Relaxed structures: InGaAsSb

The amount of S in InGaAsSb was varied, by putting it in place of one Sb atom (next to 3 Ga and 1 In) in cells of 32 and 16 atoms. In each cell the atoms and the lattice relaxed.

S substituting for Sb (next to 3 Ga and 1 In) in InGaAsSb (Pm), 12.5% S, relaxed in PBEsol (VASP):
32
Lattice="-6.0774 8.5769 0 -6.0774 -8.5769 0 -6.0774 0 8.6068" pbc="T T T"
Ga -6.186 -4.268 0.095
As -7.535 -2.108 0.115
Ga -6.178 0 0.051
As -7.535 2.108 0.115
Ga -6.186 4.268 0.095
As -7.457 -6.438 0.153
Ga -12.167 0 0.171
As -7.457 6.438 0.153
S -10.526 0 2.04
Sb -4.456 0 2.046
Ga -9.002 -6.415 2.085
Sb -10.536 -4.251 2.056
Ga -9.067 -2.047 2.083
Ga -9.067 2.047 2.083
Sb -10.536 4.251 2.056
Ga -9.002 6.415 2.085
In -12.195 0 4.136
As -7.669 -6.439 4.16
In -6.209 -4.252 4.209
As -7.752 -2.099 4.192
As -7.752 2.099 4.192
In -6.209 4.252 4.209
As -7.669 6.439 4.16
In -6.171 0 4.255
Sb -10.767 -4.284 6.545
In -15.071 -2.153 6.494
Sb -10.735 0 6.509
In -15.071 2.153 6.494
Sb -10.767 4.284 6.545
In -8.991 -2.144 6.552
Sb -16.799 0 6.594
In -8.991 2.144 6.552

S substituting for Sb (next to 3 Ga and 1 In) in InGaAsSb (Pm), 25% S, relaxed in PBEsol (VASP):
16
Lattice="-6.0439 4.2763 0.0034 6.0439 4.2763 -0.0034 0.0049 -4.2763 -8.5816" pbc="T T T"
Ga -0.08 0 -8.562
As -1.41 -2.112 -8.427
As -1.41 2.112 -8.427
Ga -0.072 4.276 -8.343
S -4.434 0 -6.534
Sb 1.605 0 -6.55
Ga -2.972 2.045 -6.504
Ga 3.072 2.231 -6.508
In -0.113 4.276 -4.522
As -1.624 2.104 -4.436
As 4.42 2.172 -4.44
In -0.05 0 -4.308
Sb 1.396 4.276 -2.161
In -2.873 2.131 -2.078
In 3.171 2.145 -2.082
Sb -4.624 4.276 -1.931
